Crystal record: YCoSi (P4/nmm)

The starting structure is a calculated one from the Open Quantum Materials Database.

r2SCAN: meta-GGA DFT (our DFT code), gave the structure
HSE06: hybrid DFT (our DFT code), at the r2SCAN geometry
PBEsol: plane-wave DFT (our DFT code), relaxed for itself
PET-OMat-S: machine-learned potential, relaxed for itself

Computing times, on virtual CPUs of a shared AMD EPYC server
Method | k-points | One run
r2SCAN (our DFT code) | 9×9×5 | 37 s on 1 CPU
r2SCAN (VASP) | 9×9×5 | not given
PBEsol (our DFT code) | 9×9×5 | 20 s on 1 CPU
mTASK (VASP) | 9×9×5 | not given
r2SCAN+rVV10 (our DFT code) | 9×9×5 | 24 s on 1 CPU
HSE06 (our DFT code) | 9×9×5 | 52 s on 4 CPUs
PET-OMat-S | n/a | under 1 s on 1 CPU
PBEsol+DMFT (w2dynamics) | 10×10×6 | not given
One run is the wall time to compute the 6-atom cell from scratch, at fixed geometry with those k-points, plus any analysis of its bands, orbitals and charges, which differs between methods. DMFT's k-points and times are for primitive cells, which can have fewer atoms, and one run covers its bands and all the iterations of its loop.

The properties listed below are for a state with no moment on Co. HSE06 tends to make a metal's bands too wide and its moments too large, so a GGA is often nearer to measurement. The density of states is a broadened average over interpolated bands, and can be 20% or more from the value at the Fermi level itself.

Formation energy (eV/atom): r2SCAN gives −0.721, PBEsol gives −0.816, PET-OMat-S gives −0.755
Volume per atom (Å³): r2SCAN gives 17.53, PBEsol gives 16.85, PET-OMat-S gives 17.39
Bulk modulus (GPa): PBEsol gives 102, PET-OMat-S gives 90
Density of states at E_F (states/eV per atom): r2SCAN gives 0.54, HSE06 gives 0.20, PBEsol gives 0.97
Shear modulus (GPa): PBEsol gives 56, PET-OMat-S gives 56
Debye temperature from elasticity (K): PBEsol gives 404, PET-OMat-S gives 403
Highest phonon at Γ (cm⁻¹): PBEsol gives 367, PET-OMat-S gives 359

It has no band gap in r2SCAN, and the states at the Fermi level are mainly Y d and Co d. It has none in HSE06 either. Dynamical mean-field theory (PBEsol+DMFT in w2dynamics; U = 7.3 eV and J = 0.88 eV on Co d) describes the paramagnet at 600 K. Such results depend on U and J. The paramagnet is a Fermi liquid. It has a mass enhancement of 1.2 and no large unscreened d moment.

At 0 K, PBEsol finds no imaginary vibration at the zone centre.

The crystal is tetragonal (P4/nmm). Its primitive cell in extended XYZ format, in Å:
6
Lattice="3.8729 0 0 0 3.8729 0 0 0 7.0107" pbc="T T T"
Si 1.936 0 5.752
Si 0 1.936 1.258
Co 0 0 0
Co 1.936 1.936 0
Y 1.936 0 2.201
Y 0 1.936 4.81